Orthorhombic W5MoAlNi from first principles

This crystal was derived from W5MoAl2 (P-4m2) by replacing 50% of the Al by Ni in an ordered pattern.

How was it computed?
We optimised the atoms and lattice with plane-wave r2SCAN in our DFT code, keeping the symmetry. For comparison we relaxed it with the hybrid HSE06 (our DFT code) and the hybrid HSE03+SOC (our DFT code).

Computing times, on virtual CPUs of a shared AMD EPYC server
Method | k-points | One run
r2SCAN (our DFT code) | 8×8×8 | 2.9 min on 1 CPU
OFR2 (VASP) | 8×8×8 | not given
revTPSS (VASP) | 8×8×8 | not given
HSE06 (our DFT code) | 7×7×7 | 72 s on 6 CPUs
HSE03+SOC (our DFT code) | 7×7×7 | 4.2 min on 16 CPUs
One run is the wall time to compute the 8-atom cell from scratch, at fixed geometry with those k-points, plus any analysis of its bands, orbitals and charges, which differs between methods.

The properties listed below are for a state with no moment on Ni. HSE06 tends to make a metal's bands too wide and its moments too large, so a GGA is often nearer to measurement. HSE03+SOC tends to make a metal's bands too wide and its moments too large, so a GGA is often nearer to measurement. HSE03 is the screened hybrid HSE with about the range that was first printed for it, which is shorter than HSE06's. The density of states is a broadened average over interpolated bands, and can be 20% or more from the value at the Fermi level itself.

Where are the atoms?
data_W5MoAlNi
_symmetry_space_group_name_H-M 'Pmm2'
_symmetry_Int_Tables_number 25
_cell_length_a 4.931
_cell_length_b 4.942
_cell_length_c 4.906
_cell_angle_alpha 90
_cell_angle_beta 90
_cell_angle_gamma 90
loop_
_atom_site_label
_atom_site_fract_x
_atom_site_fract_y
_atom_site_fract_z
Ni1 0 0.5 0.2496
Al1 0.5 0 0.7491
Mo1 0 0 0.5027
W1 0 0 0.001
W2 0.2506 0.5 0.7499
W3 0.5 0.2496 0.2489

What is known of its stability?
At 0 K, PBEsol in our DFT code finds no imaginary vibration at the zone centre. In r2SCAN it is unstable against its elements.

What does the calculation predict?
Property | r2SCAN | HSE06 | HSE03+SOC
Formation energy (eV/atom) | 0.021 | 0.073 | n/a
Volume per atom (Å³) | 14.94 | 14.83 | 14.89
Bulk modulus (GPa) | 277 | 285 | n/a
Density of states within 0.4 eV of E_F (states/eV per atom) | 0.61 | 0.45 | 0.52
Shear modulus (GPa) | 146 | 152 | n/a

It has no band gap in r2SCAN. It has none in HSE06 or HSE03+SOC either. The force field EAM disagrees on the volume per atom, giving 16.13 Å³. The machine-learned potential PET-OMat-S disagrees on the shear modulus, giving 106 GPa.